CdMg2OTe2 (C222)

This crystal was modelled from CdZn2STe2 (C222; itself made from ZnTe by substitution) by replacing Zn by Mg, then replacing S by O.

How was it computed?
The geometry is from r2SCAN (our DFT code, 500 eV cutoff) under symmetry constraints. Values from PBEsol (our DFT code) follow a separate relaxation.

Computing times, on virtual CPUs of a shared AMD EPYC server
Method | k-points | One run
r2SCAN (our DFT code) | 10×10×4 | 2.4 min on 1 CPU
PBEsol (our DFT code) | 10×10×4 | 64 s on 1 CPU
r2SCAN (our DFT code, second run) | 10×10×4 | 79 s on 1 CPU
MN15-L (VASP) | 10×10×4 | not given
HSE06 (our DFT code) | 10×10×4 | 2.5 min on 8 CPUs
One run is the wall time to compute the 6-atom cell from scratch, at fixed geometry with those k-points, plus any analysis of its bands, orbitals and charges, which differs between methods.

The cell's proportions changed by 25% as it relaxed. A machine-learned potential finds that this structure, once disturbed, distorts and gains at least 232 meV per atom. The density of states is a broadened average over interpolated bands, and can be 20% or more from the value at the Fermi level itself.

What does the calculation predict?
Formation energy (eV/atom): r2SCAN gives −1.008, PBEsol gives −0.895
Volume per atom (Å³): r2SCAN gives 22.92, PBEsol gives 22.41
Density of states at E_F (states/eV per atom): r2SCAN gives 0.03, PBEsol gives 0.05
Highest phonon at Γ (cm⁻¹): r2SCAN gives 341, PBEsol gives 326

It has no band gap in r2SCAN, and the states at the Fermi level are mainly Te p. It has none in HSE06 either. The machine-learned potential SevenNet-l3i5 has no result, as it relaxes the crystal to another structure.

What is known of its stability?
At 0 K, r2SCAN finds it unstable, with imaginary vibration at the zone centre (down to 32i cm⁻¹).

Where are the atoms?
The crystal is orthorhombic, C222 (No. 21), with a = 4.709 Å, b = 6.265 Å, c = 9.324 Å. Its sites are O 2c (0, 1/2, 1/2); Mg 4k (1/4, 1/4, 0.610); Cd 2b (0, 1/2, 0); Te 4k (1/4, 1/4, 0.214).